TiNi3Pt (Cm)

TiNi3Pt was derived from TaNi4 (I4/m) by replacing Ta by Ti, then replacing 25% of the Ni by Pt in an ordered pattern.

We optimised the atoms and lattice with plane-wave r2SCAN, keeping the symmetry. For comparison we relaxed it with PBEsol and the machine-learned potential SevenNet-l3i5.

Computing times, on virtual CPUs of a shared AMD EPYC server
Method | k-points | One run
r2SCAN | 11×11×11 | 3.4 min on 1 CPU
PBEsol | 11×11×11 | 1.9 min on 1 CPU
r2SCAN+rVV10 | 11×11×11 | 2 min on 1 CPU
SevenNet-l3i5 | n/a | under 1 s on 1 CPU
One run is the wall time to compute the 5-atom cell from scratch, at fixed geometry with those k-points, plus any analysis of its bands, orbitals and charges, which differs between methods.

The properties listed below are for a state with no moment on Ni. The density of states is a broadened average over interpolated bands, and can be 20% or more from the value at the Fermi level itself.

Property | r2SCAN | PBEsol | SevenNet-l3i5
Formation energy (eV/atom) | −0.410 | −0.438 | −0.500
Volume per atom (Å³) | 12.35 | 12.19 | 12.60
Bulk modulus (GPa) | n/a | 225 | 189
Density of states within 0.4 eV of E_F (states/eV per atom) | 1.20 | 1.24 | n/a
Shear modulus (GPa) | n/a | 79 | 58
Debye temperature from elasticity (K) | n/a | 382 | 330

It has no band gap in r2SCAN, and the states at the Fermi level are mainly Ni d.

At 0 K, r2SCAN finds no imaginary vibration at the zone centre. Its r2SCAN energy of mixing from TiNi4 and TiPt4 in the I4/m structure is −51 meV/atom.

The crystal is monoclinic (Cm). Its primitive cell in fractional coordinates:
a, b, c = 4.487, 4.487, 4.507 Å; α, β, γ = 99.92°, 99.13°, 131.87°
Pt 0.1978 0.4037 0.6015
Ni 0.8033 0.5893 0.3926
Ni 0.5973 0.2005 0.7978
Ni 0.395 0.8121 0.2071
Ti 0.0066 0.9944 0.0009